Relaxed structures: TaW

In TaW, every W atom was replaced by Nb, Mo or Re. Each began in the structure of TaW, and the atoms and the lattice relaxed within its symmetry.

TaNb (Cmmm), relaxed in LDA (Quantum ESPRESSO):
{"group": "Cmmm", "cell": {"a": 3.239, "b": 4.618, "c": 4.59}, "sites": [["Nb", "2c", 0, 0.5, 0.5], ["Ta", "2a", 0, 0, 0]]}

TaMo (Cmmm), relaxed in LDA (Quantum ESPRESSO):
{"group": "Cmmm", "cell": {"a": 3.174, "b": 4.562, "c": 4.414}, "sites": [["Mo", "2c", 0, 0.5, 0.5], ["Ta", "2a", 0, 0, 0]]}

TaRe (Cmmm), relaxed in LDA (Quantum ESPRESSO):
{"group": "Cmmm", "cell": {"a": 3.142, "b": 4.507, "c": 4.406}, "sites": [["Re", "2c", 0, 0.5, 0.5], ["Ta", "2a", 0, 0, 0]]}

TaNb (Cmmm), held on the lattice of TaW, relaxed in LDA (Quantum ESPRESSO):
{"group": "Cmmm", "cell": {"a": 3.183, "b": 4.54, "c": 4.465}, "sites": [["Nb", "2c", 0, 0.5, 0.5], ["Ta", "2a", 0, 0, 0]]}
